Relaxed structures: Cu3BiSe4

In Cu3BiSe4, every Cu atom was replaced by Li, Ag or Au. Each began in the structure of Cu3BiSe4, and the atoms and the lattice relaxed within its symmetry.

Cu3BiSe4 (I-42m), relaxed in PBEsol (VASP):
{"group": "I-42m", "cell": {"a": 5.688, "c": 11.296}, "sites": [["Bi", "2a", 0, 0, 0], ["Cu", "2b", 0, 0, 0.5], ["Cu", "4d", 0, 0.5, 0.25], ["Se", "8i", 0.2201, 0.2201, 0.6393]]}

Cu3BiSe4 (I-42m), relaxed in LDA (GPAW):
{"group": "I-42m", "cell": {"a": 5.625, "c": 11.176}, "sites": [["Bi", "2a", 0, 0, 0], ["Cu", "2b", 0, 0, 0.5], ["Cu", "4d", 0, 0.5, 0.25], ["Se", "8i", 0.2198, 0.2198, 0.6394]]}

Cu3BiSe4 (I-42m), relaxed in r2SCAN+D3(BJ) (GPAW):
{"group": "I-42m", "cell": {"a": 5.71, "c": 11.316}, "sites": [["Bi", "2a", 0, 0, 0], ["Cu", "2b", 0, 0, 0.5], ["Cu", "4d", 0, 0.5, 0.25], ["Se", "8i", 0.2223, 0.2223, 0.6381]]}

Li3BiSe4 (I-42m), relaxed in PBEsol (VASP):
{"group": "I-42m", "cell": {"a": 5.997, "c": 11.249}, "sites": [["Bi", "2a", 0, 0, 0], ["Li", "2b", 0, 0, 0.5], ["Li", "4d", 0, 0.5, 0.25], ["Se", "8i", 0.2489, 0.2489, 0.6349]]}

Li3BiSe4 (I-42m), relaxed in LDA (GPAW):
{"group": "I-42m", "cell": {"a": 5.906, "c": 11.139}, "sites": [["Bi", "2a", 0, 0, 0], ["Li", "2b", 0, 0, 0.5], ["Li", "4d", 0, 0.5, 0.25], ["Se", "8i", 0.2473, 0.2473, 0.6352]]}

Li3BiSe4 (I-42m), relaxed in r2SCAN+D3(BJ) (GPAW):
{"group": "I-42m", "cell": {"a": 5.96, "c": 11.425}, "sites": [["Bi", "2a", 0, 0, 0], ["Li", "2b", 0, 0, 0.5], ["Li", "4d", 0, 0.5, 0.25], ["Se", "8i", 0.2494, 0.2494, 0.6324]]}

Ag3BiSe4 (I-42m), relaxed in PBEsol (VASP):
{"group": "I-42m", "cell": {"a": 6.044, "c": 11.97}, "sites": [["Ag", "2b", 0, 0, 0.5], ["Ag", "4d", 0, 0.5, 0.25], ["Bi", "2a", 0, 0, 0], ["Se", "8i", 0.2388, 0.2388, 0.6311]]}

Ag3BiSe4 (I-42m), relaxed in LDA (GPAW):
{"group": "I-42m", "cell": {"a": 5.974, "c": 11.819}, "sites": [["Ag", "2b", 0, 0, 0.5], ["Ag", "4d", 0, 0.5, 0.25], ["Bi", "2a", 0, 0, 0], ["Se", "8i", 0.2377, 0.2377, 0.6316]]}

Ag3BiSe4 (I-42m), relaxed in r2SCAN+D3(BJ) (GPAW):
{"group": "I-42m", "cell": {"a": 6.076, "c": 12.063}, "sites": [["Ag", "2b", 0, 0, 0.5], ["Ag", "4d", 0, 0.5, 0.25], ["Bi", "2a", 0, 0, 0], ["Se", "8i", 0.2439, 0.2439, 0.6289]]}

Au3BiSe4 (I-42m), unstable to distortion according to a learned potential, relaxed in PBEsol (VASP):
{"group": "I-42m", "cell": {"a": 6.029, "c": 11.893}, "sites": [["Au", "2b", 0, 0, 0.5], ["Au", "4d", 0, 0.5, 0.25], ["Bi", "2a", 0, 0, 0], ["Se", "8i", 0.2321, 0.2321, 0.6339]]}

Au3BiSe4 (I-42m), unstable to distortion according to a learned potential, relaxed in LDA (GPAW):
{"group": "I-42m", "cell": {"a": 5.987, "c": 11.811}, "sites": [["Au", "2b", 0, 0, 0.5], ["Au", "4d", 0, 0.5, 0.25], ["Bi", "2a", 0, 0, 0], ["Se", "8i", 0.2328, 0.2328, 0.6335]]}

Au3BiSe4 (I-42m), unstable to distortion according to a learned potential, relaxed in r2SCAN+D3(BJ) (GPAW):
{"group": "I-42m", "cell": {"a": 6.064, "c": 11.938}, "sites": [["Au", "2b", 0, 0, 0.5], ["Au", "4d", 0, 0.5, 0.25], ["Bi", "2a", 0, 0, 0], ["Se", "8i", 0.2348, 0.2348, 0.6326]]}
